Relaxed structures: NiZnSn2

The amount of Ag in strained NiZnSn2 was varied, by putting it in place of one Zn atom in cells of 36, 24 and 16 atoms. In each cell the atoms and the lattice normal to the strained plane relaxed.

NiZnSn2 (P-3m1), under -2% of biaxial strain in the (0001) plane, relaxed in PBE:
{"group": "P-3m1", "cell": {"a": 4.156, "c": 5.14}, "sites": [["Ni", "1b", 0, 0, 0.5], ["Sn", "2d", "1/3", "2/3", 0.2901], ["Zn", "1a", 0, 0, 0]]}

Ag substituting for Zn in NiZnSn2 (P-3m1), under -2% of biaxial strain in the (0001) plane, 11.1% Ag, relaxed in PBE:
{"group": "R-3m", "cell": {"a": 12.469, "c": 15.562}, "sites": [["Ag", "3a", 0, 0, 0], ["Ni", "3b", 0, 0, 0.5], ["Ni", "6c", 0, 0, 0.1774], ["Ni", "18g", 0, 0.3342, 0.5], ["Sn", "18h", 0.1081, 0.554, 0.9059], ["Sn", "18h", 0.1091, 0.2183, 0.8992], ["Sn", "18h", 0.1093, 0.5547, 0.2352], ["Zn", "6c", 0, 0, 0.3369], ["Zn", "18f", 0, 0.3293, 0]]}

Ag substituting for Zn in NiZnSn2 (P-3m1), under -2% of biaxial strain in the (0001) plane, 16.7% Ag, relaxed in PBE:
{"group": "P-31m", "cell": {"a": 7.199, "c": 10.408}, "sites": [["Ag", "1a", 0, 0, 0], ["Ni", "2e", 0, 0, 0.2612], ["Ni", "4h", "1/3", "2/3", 0.2492], ["Sn", "6k", 0, 0.3316, 0.148], ["Sn", "6k", 0, 0.3358, 0.6447], ["Zn", "1b", 0, 0, 0.5], ["Zn", "2c", "1/3", "2/3", 0], ["Zn", "2d", "1/3", "2/3", 0.5]]}

Ag substituting for Zn in NiZnSn2 (P-3m1), under -2% of biaxial strain in the (0001) plane, 25% Ag, relaxed in PBE:
{"group": "C2/m", "cell": {"a": 10.491, "b": 8.313, "c": 8.897, "beta": 125.99}, "sites": [["Ag", "2a", 0, 0, 0], ["Ni", "4h", 0, 0.2508, 0.5], ["Ni", "4i", 0.2362, 0.5, 0.9993], ["Sn", "4i", 0.0152, 0, 0.3299], ["Sn", "4i", 0.0257, 0.5, 0.337], ["Sn", "8j", 0.2312, 0.245, 0.1671], ["Zn", "2b", 0, 0.5, 0], ["Zn", "4f", 0.25, 0.25, 0.5]]}
